Hexagonal CrSn2 from first principles

The starting structure is that of CrSi2 (P6_422), with Si replaced by Sn.

PBE: plane-wave DFT (our DFT code), gave the structure
MACE-MPA-0: machine-learned potential, relaxed for itself
r2SCAN: meta-GGA DFT (our DFT code), at the PBE geometry
HSE06: hybrid DFT (VASP), at the PBE geometry

Computing times, on virtual CPUs of a shared Intel Xeon (Granite Rapids) server
Method | k-points | One run
PBE (our DFT code) | 7×7×4 | 3.6 min on 1 CPU
r2SCAN (our DFT code) | 7×7×4 | 4 min on 1 CPU
HSE06 (VASP) | 4×4×2 | not given
MACE-MPA-0 | n/a | under 1 s on 1 CPU
One run is the wall time to compute the 9-atom cell from scratch, at fixed geometry with those k-points, plus any analysis of its bands, orbitals and charges, which differs between methods.

A machine-learned potential finds that this structure, once disturbed, distorts and gains at least 147 meV per atom. The density of states is a broadened average over interpolated bands, and can be 20% or more from the value at the Fermi level itself. Bulk CrSn2 was computed with parallel spins. At its relaxed geometry under PBE, the lower of two antiparallel starts ends about 150 meV per magnetic atom lower, so the moment, gap and stability given are not the ground state's.

The crystal is hexagonal (P6422). Its primitive cell in POSCAR format:
CrSn2
1.0
5.3723 0 0
-2.6861 4.6525 0
0 0 7.8095
Cr Sn
3 6
Direct
0 0.5 0.3333
0.5 0.5 0.6667
0.5 0 0
0.829 0.658 0
0.171 0.829 0.6667
0.658 0.829 0.3333
0.171 0.342 0
0.829 0.171 0.6667
0.342 0.171 0.3333

At 0 K, MACE-MPA-0 finds no imaginary vibration in a supercell of 72 atoms. In PBE it is unstable against its elements.

Formation energy (eV/atom): PBE gives 0.372, MACE-MPA-0 gives 0.330
Spin moment per atom (μB): PBE gives 1.05, r2SCAN gives 1.20, HSE06 gives 1.25
Volume per atom (Å³): PBE gives 21.69, MACE-MPA-0 gives 21.96
Bulk modulus (GPa): MACE-MPA-0 gives 42
Density of states at E_F (states/eV per atom): PBE gives 0.83, r2SCAN gives 0.60

It has no band gap in PBE, and the states at the Fermi level are mainly Cr d and Sn p.